Relaxed structures: LiPd2Ga

Films of LiPd2Ga with (110) faces were cut to different thicknesses. Each has the bulk's composition, and bare surfaces. The in-plane lattice was held at the bulk's, and all atoms relaxed.

The (110) surface of LiPd2Ga (Fm-3m), 4.2 Å film, relaxed in PBEsol (VASP):
8
Lattice="4.2203 0 0 0 5.9683 0 0 0 15.1092" pbc="T T F"
Li 2.11 0 5.978
Ga 2.11 2.984 6.448
Pd 0 1.604 6.681
Pd 0 4.364 6.681
Pd 2.11 1.38 8.428
Pd 2.11 4.588 8.428
Ga 0 0 8.661
Li 0 2.984 9.131

The (110) surface of LiPd2Ga (Fm-3m), 6.3 Å film, relaxed in PBEsol (VASP):
12
Lattice="4.2203 0 0 0 5.9683 0 0 0 17.2185" pbc="T T F"
Li 2.11 0 6.066
Ga 2.11 2.984 6.495
Pd 0 1.568 6.646
Pd 0 4.4 6.646
Ga 0 0 8.609
Pd 2.11 1.436 8.609
Li 0 2.984 8.609
Pd 2.11 4.533 8.609
Pd 0 1.568 10.572
Pd 0 4.4 10.572
Ga 2.11 2.984 10.723
Li 2.11 0 11.153

The (110) surface of LiPd2Ga (Fm-3m), 8.4 Å film, relaxed in PBEsol (VASP):
16
Lattice="4.2203 0 0 0 5.9683 0 0 0 19.3277" pbc="T T F"
Li 2.11 0 6.039
Ga 2.11 2.984 6.463
Pd 0 1.562 6.658
Pd 0 4.407 6.658
Pd 2.11 1.465 8.586
Pd 2.11 4.504 8.586
Ga 0 0 8.662
Li 0 2.984 8.677
Li 2.11 0 10.651
Pd 0 1.52 10.742
Ga 2.11 2.984 10.666
Pd 0 4.449 10.742
Pd 2.11 1.422 12.669
Pd 2.11 4.546 12.669
Ga 0 0 12.865
Li 0 2.984 13.289

The (110) surface of LiPd2Ga (Fm-3m), 10.5 Å film, relaxed in PBEsol (VASP):
20
Lattice="4.2203 0 0 0 5.9683 0 0 0 21.4369" pbc="T T F"
Li 2.11 0 6.037
Ga 2.11 2.984 6.445
Pd 0 1.578 6.649
Pd 0 4.39 6.649
Ga 0 0 8.601
Pd 2.11 1.466 8.599
Pd 2.11 4.503 8.599
Li 0 2.984 8.689
Li 2.11 0 10.718
Pd 0 1.477 10.718
Ga 2.11 2.984 10.718
Pd 0 4.491 10.718
Li 0 2.984 12.748
Ga 0 0 12.836
Pd 2.11 1.466 12.838
Pd 2.11 4.503 12.838
Pd 0 1.578 14.788
Pd 0 4.39 14.788
Ga 2.11 2.984 14.992
Li 2.11 0 15.4
